Computed properties of Au3PdCu4Sn4 (Amm2)

Au3PdCu4Sn4 was derived from Au3AgCu4Sn4 (Amm2; itself made from CuAuSn by substitution) by replacing Ag by Pd.

PBEsol: plane-wave DFT (VASP), gave the structure
SevenNet-l3i5: machine-learned potential, relaxed for itself

Computing times, on virtual CPUs of a shared server
Method | k-points | One run
PBEsol (VASP) | 6×6×6 | 2.9 min on 6 CPUs
r2SCAN (VASP) | 6×6×6 | 6.2 min on 12 CPUs
SevenNet-l3i5 | n/a | under 1 s on 1 CPU
One run is the wall time to compute the 12-atom cell from scratch, at fixed geometry with those k-points, plus any analysis of its bands, orbitals and charges, which differs between methods.

The density of states is a broadened average over interpolated bands, and can be 20% or more from the value at the Fermi level itself.

data_Au3PdCu4Sn4
_symmetry_space_group_name_H-M 'Amm2'
_symmetry_Int_Tables_number 38
_cell_length_a 5.681
_cell_length_b 5.675
_cell_length_c 12.914
_cell_angle_alpha 90
_cell_angle_beta 90
_cell_angle_gamma 90
loop_
_atom_site_label
_atom_site_fract_x
_atom_site_fract_y
_atom_site_fract_z
Cu1 0.2446 0.2524 0.001
Pd1 0 0 0.1307
Sn1 0 0 0.6573
Sn2 0 0 0.3368
Sn3 0.5 0 0.1555
Sn4 0.5 0 0.8442
Au1 0 0 0.8702
Au2 0.5 0 0.3697
Au3 0.5 0 0.6316

Property | Method and value
Formation energy (eV/atom) | PBEsol gives −0.171, SevenNet-l3i5 gives −0.145
Volume per atom (Å³) | PBEsol gives 17.35, SevenNet-l3i5 gives 18.41
Bulk modulus (GPa) | SevenNet-l3i5 gives 95
Density of states within 0.4 eV of E_F (states/eV per atom) | PBEsol gives 0.30

It has no band gap in PBEsol.

At 0 K, SevenNet-l3i5 finds no imaginary vibration in a supercell of 24 atoms.